Relaxed structures: InTe

In strained InTe, one In atom in 16 was replaced by Cd or Pb. All runs used one cell of 32 atoms, in which the atoms and the lattice normal to the strained plane relaxed.

InTe (P63/mmc), under -1.2% of biaxial strain in the (0001) plane, relaxed in PBE+D3(BJ) (Quantum ESPRESSO):
{"group": "P6_3/mmc", "cell": {"a": 4.258, "c": 17.79}, "sites": [["In", "4f", "1/3", "2/3", 0.6719], ["Te", "4f", "1/3", "2/3", 0.0912]]}

Cd substituting for In in InTe (P63/mmc), under -1.2% of biaxial strain in the (0001) plane, 1 in 16, spin-polarized, relaxed in PBE+D3(BJ) (Quantum ESPRESSO):
{"group": "P3m1", "cell": {"a": 8.516, "c": 17.545}, "sites": [["Cd", "1a", 0, 0, 0.3313], ["In", "1a", 0, 0, 0.176], ["In", "1c", "2/3", "1/3", 0.6701], ["In", "1c", "2/3", "1/3", 0.8289], ["In", "3d", 0.0048, 0.5024, 0.1714], ["In", "3d", 0.0073, 0.5037, 0.3304], ["In", "3d", 0.1669, 0.3339, 0.6699], ["In", "3d", 0.167, 0.334, 0.8285], ["Te", "1a", 0, 0, 0.5889], ["Te", "1a", 0, 0, 0.9095], ["Te", "1c", "2/3", "1/3", 0.093], ["Te", "1c", "2/3", "1/3", 0.4059], ["Te", "3d", 0.0002, 0.5001, 0.9103], ["Te", "3d", 0.1656, 0.3312, 0.0892], ["Te", "3d", 0.1666, 0.3333, 0.4108], ["Te", "3d", 0.5001, 0.0002, 0.5885]]}

Pb substituting for In in InTe (P63/mmc), under -1.2% of biaxial strain in the (0001) plane, 1 in 16, spin-polarized, relaxed in PBE+D3(BJ) (Quantum ESPRESSO):
{"group": "P3m1", "cell": {"a": 8.516, "c": 17.829}, "sites": [["In", "1a", 0, 0, 0.159], ["In", "1c", "2/3", "1/3", 0.6725], ["In", "1c", "2/3", "1/3", 0.8286], ["In", "3d", 0.0033, 0.5016, 0.1723], ["In", "3d", 0.0035, 0.5018, 0.3289], ["In", "3d", 0.1674, 0.3348, 0.672], ["In", "3d", 0.1675, 0.335, 0.8282], ["Pb", "1a", 0, 0, 0.3292], ["Te", "1a", 0, 0, 0.5922], ["Te", "1a", 0, 0, 0.9077], ["Te", "1c", "2/3", "1/3", 0.094], ["Te", "1c", "2/3", "1/3", 0.4072], ["Te", "3d", 0.0001, 0.5001, 0.9095], ["Te", "3d", 0.1723, 0.3446, 0.0865], ["Te", "3d", 0.1729, 0.3459, 0.4148], ["Te", "3d", 0.5003, 0.0006, 0.591]]}
